Computed properties of CaS2O5 (C2/c)

CaS2O5 was built from CaSe2O5 (C2/c) by replacing Se by S.

Structure relaxed by PBEsol in the program VASP. Also run on that structure: the hybrid HSE06 (VASP). Relaxed separately: the machine-learned potential MACE-MPA-0+D3(BJ).

Computing times, on virtual CPUs of a shared Intel Xeon server
Method | k-points | One run
PBEsol (VASP) | 4×4×5 | 4.4 min on 2 CPUs
r2SCAN (VASP) | 4×4×5 | 5.6 min on 2 CPUs
HSE06 (VASP) | 3×3×3 | 6.6 min on 16 CPUs
MACE-MPA-0+D3(BJ) | n/a | under 1 s on 1 CPU
One run is the wall time to compute the 16-atom cell from scratch, at fixed geometry with those k-points, plus any analysis of its bands, orbitals and charges, which differs between methods.

A machine-learned potential finds that this structure, once disturbed, distorts and gains at least 11 meV per atom. The formation energy's elemental references include the S8 molecule.

The crystal is monoclinic (C2/c). Its primitive cell in POSCAR format:
CaS2O5
1.0
3.9723 -5.6382 -0.1824
3.9723 5.6382 -0.1824
-3.1507 0 5.72
O Ca S
10 2 4
Direct
0.5805 0.4195 0.25
0.4195 0.5805 0.75
0.1008 0.2373 0.678
0.8992 0.7627 0.322
0.7627 0.8992 0.822
0.2373 0.1008 0.178
0.9456 0.4174 0.2381
0.0544 0.5826 0.7619
0.5826 0.0544 0.2619
0.4174 0.9456 0.7381
0.9177 0.0823 0.25
0.0823 0.9177 0.75
0.7841 0.5065 0.1541
0.2159 0.4935 0.8459
0.4935 0.2159 0.3459
0.5065 0.7841 0.6541

Property | Method and value
Band gap (eV) | PBEsol gives 3.81, HSE06 gives 5.35
Formation energy (eV/atom) | PBEsol gives −1.830, MACE-MPA-0+D3(BJ) gives −1.997
Volume per atom (Å³) | PBEsol gives 15.61, MACE-MPA-0+D3(BJ) gives 15.74
Harmonic-mean electron mass (m_e) | PBEsol gives 3.402

In PBEsol the gap is indirect; the valence edge is mainly O p; the conduction edge is mainly S p and O p.

At 0 K, MACE-MPA-0+D3(BJ) finds it unstable, with imaginary vibration at the zone centre (down to 89i cm⁻¹).